Relaxed structures: Tl2Sn2S3

In Tl2Sn2S3, one Sn atom in 8 was replaced by Ga, Ge or In. All runs used one cell of 28 atoms, in which the atoms and the lattice relaxed.

Ge substituting for Sn in Tl2Sn2S3 (C2/c), 1 in 8, relaxed in r2SCAN:
28
Lattice="-0.0016 -8.1052 -0.006 -7.2298 -4.0542 0.0043 3.9983 -0.009 -13.6054" pbc="T T T"
Tl -1.49 -3.214 -13.485
Sn 2.23 -5.1 -13.279
S -0.436 -8.743 -12.289
S -3.701 -7.447 -11.815
S 0.136 -4.733 -11.447
Ge -2.296 -9.008 -10.683
Tl 1.306 -7.207 -10.288
Tl -2.49 -4.873 -10.138
Sn 1.186 -3.05 -9.883
S -1.44 -7.526 -9.05
S 2.392 -4.8 -8.413
S -0.902 -3.406 -8.063
Sn -3.377 -7.114 -7.2
Tl 0.242 -8.997 -6.96
Tl -3.487 -3.232 -6.692
Sn 0.254 -5.079 -6.556
S -2.381 -8.754 -5.539
S 1.44 -3.33 -5.051
S -1.918 -4.71 -4.634
Sn -4.407 -9.123 -3.73
Tl -0.729 -7.2 -3.543
Tl -4.472 -4.883 -3.258
Sn -0.787 -3.033 -3.131
S -3.366 -7.482 -2.088
S 0.469 -4.774 -1.672
S -2.865 -3.392 -1.189
Sn -5.414 -7.073 -0.354
Tl -1.731 -9.019 -0.073

Ge substituting for Sn in Tl2Sn2S3 (C2/c), 1 in 8, relaxed in PBEsol:
28
Lattice="0.0165 -7.8501 -0.0156 -6.9535 -3.9105 0.0001 3.8518 -0.0339 -13.4279" pbc="T T T"
Tl -1.523 -3.103 -13.325
Sn 2.133 -5.034 -13.176
S -0.348 -8.545 -12.084
S -3.532 -7.215 -11.698
S 0.079 -4.611 -11.374
Ge -2.22 -8.787 -10.433
Tl 1.346 -6.987 -10.175
Tl -2.478 -4.751 -9.994
Sn 1.149 -2.898 -9.823
S -1.301 -7.252 -8.89
S 2.367 -4.67 -8.368
S -0.917 -3.285 -8.021
Sn -3.258 -6.819 -7
Tl 0.329 -8.716 -6.901
Tl -3.438 -3.087 -6.601
Sn 0.22 -4.995 -6.524
S -2.188 -8.516 -5.428
S 1.446 -3.231 -5.037
S -1.876 -4.589 -4.644
Sn -4.229 -8.899 -3.595
Tl -0.597 -6.979 -3.501
Tl -4.382 -4.784 -3.218
Sn -0.779 -2.862 -3.144
S -3.135 -7.21 -2.018
S 0.485 -4.622 -1.684
S -2.801 -3.259 -1.254
Sn -5.202 -6.776 -0.249
Tl -1.589 -8.732 -0.048

In substituting for Sn in Tl2Sn2S3 (C2/c), 1 in 8, spin-polarized, relaxed in r2SCAN:
28
Lattice="-0.0711 -8.0924 0.025 -7.2878 -4.1094 -0.0145 3.9459 0.0788 -13.6623" pbc="T T T"
Tl -1.623 -3.17 -13.532
Sn 2.102 -5.023 -13.361
S -0.54 -8.759 -12.36
S 3.375 -3.223 -12.015
S 0.068 -4.676 -11.517
In -2.571 -8.899 -10.495
Tl 1.147 -7.218 -10.353
Tl -2.531 -4.819 -10.133
Sn 1.138 -2.996 -9.949
S -1.42 -7.32 -8.889
S -4.716 -8.844 -8.649
S -0.887 -3.373 -8.094
Sn -3.516 -7.073 -7.164
Tl 0.181 -8.942 -6.898
Tl -3.555 -3.158 -6.748
Sn 0.087 -5.053 -6.453
S -2.472 -8.742 -5.568
S 1.417 -3.309 -5.097
S -1.925 -4.725 -4.692
Sn -4.527 -9.145 -3.74
Tl -0.861 -7.284 -3.476
Tl -4.584 -4.949 -3.317
Sn -0.878 -3.053 -3.078
S -3.488 -7.472 -2.155
S -6.829 -8.894 -1.717
S -2.942 -3.459 -1.293
Sn -5.563 -7.155 -0.274
Tl -1.872 -8.987 -0.111

In substituting for Sn in Tl2Sn2S3 (C2/c), 1 in 8, spin-polarized, relaxed in PBEsol:
28
Lattice="-0.047 -7.7903 -0.009 -7.0533 -3.9363 0.0332 3.9464 0.0074 -13.437" pbc="T T T"
Tl -1.48 -3.124 -13.354
Sn 2.18 -4.987 -13.248
S -0.302 -8.575 -12.041
S 3.428 -3.251 -11.756
S 0.143 -4.634 -11.403
In -2.318 -8.829 -10.143
Tl 1.274 -6.988 -10.091
Tl -2.431 -4.643 -10.078
Sn 1.23 -2.849 -9.941
S -1.298 -6.994 -8.671
S -4.591 -8.513 -8.37
S -0.89 -3.151 -8.095
Sn -3.36 -6.73 -6.909
Tl 0.274 -8.588 -6.781
Sn 0.18 -4.911 -6.559
Tl -3.445 -3.083 -6.642
S -2.295 -8.476 -5.384
S 1.414 -3.186 -5.037
S -1.865 -4.604 -4.689
Sn -4.346 -8.876 -3.563
Tl -0.704 -6.999 -3.403
Tl -4.438 -4.756 -3.278
Sn -0.797 -2.863 -3.154
S -3.281 -7.155 -2.017
S -6.576 -8.544 -1.651
S -2.855 -3.254 -1.322
Tl -1.686 -8.675 -0.064
Sn -5.32 -6.83 -0.137
